Trigonal Sn5S3Se6Te from first principles

This crystal was built from Pt5S3Se6Te (P3m1; itself made from PtSe2 by substitution) by replacing Pt by Sn.

rev-vdW-DF2: plane-wave DFT (VASP), gave the structure
HSE06: hybrid DFT (VASP), at the rev-vdW-DF2 geometry

Computing times, on virtual CPUs of a shared Intel Xeon server
Method | k-points | One run
rev-vdW-DF2 (VASP) | 9×9×1 | 3.7 min on 8 CPUs
HSE06 (VASP) | 8×8×1 | 31 min on 16 CPUs
One run is the wall time to compute the 15-atom cell from scratch, at fixed geometry with those k-points, plus any analysis of its bands, orbitals and charges, which differs between methods. HSE06 (VASP) takes its exact exchange from every second k-point along each axis.

The formation energy's elemental references include the S8 molecule. HSE06 tends to make a metal's bands too wide and its moments too large, so a GGA is often nearer to measurement. The density of states is a broadened average over interpolated bands, and can be 20% or more from the value at the Fermi level itself.

The crystal is trigonal (P3m1). Its primitive cell in POSCAR format:
Sn5S3Se6Te
1.0
-1.9143 3.3156 0
-1.9143 -3.3156 0
0 0 30.506
S Se Te Sn
3 6 1 5
Direct
0.6667 0.3333 0.1547
0.3333 0.6667 0.4517
0.6667 0.3333 0.9441
0.6667 0.3333 0.3516
0.3333 0.6667 0.2552
0.6667 0.3333 0.5444
0.6667 0.3333 0.7463
0.3333 0.6667 0.65
0.3333 0.6667 0.8521
0.3333 0.6667 0.0553
0 0 0.9916
0 0 0.2027
0 0 0.4042
0 0 0.5971
0 0 0.7992

Method | Formation energy (eV/atom) | Volume per atom (Å³) | Density of states within 0.4 eV of E_F (states/eV per atom)
rev-vdW-DF2 | −0.344 | 25.82 | 0.18
HSE06 | n/a | n/a | 0.10

It has no band gap in rev-vdW-DF2. It has none in HSE06 either.